La5In3 (I4/mcm)

The starting structure is a calculated one, made by putting other elements into a structure from the Materials Project or the Crystallography Open Database and relaxing it with the learned potential PET-OMat.

How was it computed?
We optimised the atoms and lattice with plane-wave r2SCAN in our DFT code, keeping the symmetry. We then ran the hybrid HSE06 (our DFT code) on the result. For comparison we relaxed it with PBEsol (our DFT code).

Computing times, on virtual CPUs of a shared AMD EPYC server
Method | k-points | One run
r2SCAN (our DFT code) | 6×6×6 | 2.1 min on 2 CPUs
r2SCAN (VASP) | 6×6×6 | not given
PBEsol (our DFT code) | 6×6×6 | 2.4 min on 1 CPU
r2SCAN+SOC (our DFT code) | 6×6×6 | 1.8 min on 6 CPUs
HSE06 (our DFT code) | 6×6×6 | 2.3 min on 16 CPUs
HISS (our DFT code) | 6×6×6 | 80 s on 16 CPUs
One run is the wall time to compute the 16-atom cell from scratch, at fixed geometry with those k-points, plus any analysis of its bands, orbitals and charges, which differs between methods.

HSE06 tends to make a metal's bands too wide and its moments too large, so a GGA is often nearer to measurement. The density of states is a broadened average over interpolated bands, and can be 20% or more from the value at the Fermi level itself. The k-mesh alone can make changes of about 3% in the density of states, so its trend here is hardly resolved.

Where are the atoms?
{"space_group": "I4/mcm (No. 140)", "abc_angstrom": [12.947, 12.947, 6.322], "angles": [90, 90, 90], "sites": [["In", "4a", 0, 0, 0.25], ["In", "8h", 0.34, 0.16, 0], ["La", "4b", 0, 0.5, 0.25], ["La", "16k", 0.0875, 0.2195, 0]]}

What is known of its stability?
At 0 K, PBEsol finds no imaginary vibration at the zone centre, though the machine-learned potential PET-MAD-S 1.6 finds it unstable, with imaginary vibration at the zone centre (down to 36i cm⁻¹).

What does the calculation predict?
Property | Method and value
Formation energy (eV/atom) | r2SCAN gives −0.548, PBEsol gives −0.424
Volume per atom (Å³) | r2SCAN gives 33.12, PBEsol gives 31.05
Bulk modulus (GPa) | PBEsol gives 45
Density of states within 0.4 eV of E_F (states/eV per atom) | r2SCAN gives 1.02, HSE06 gives 0.79, PBEsol gives 1.19
Shear modulus (GPa) | PBEsol gives 16
Debye temperature from elasticity (K) | PBEsol gives 160

It has no band gap in r2SCAN, and the states at the Fermi level are mainly La d. It has none in HSE06 or HISS either.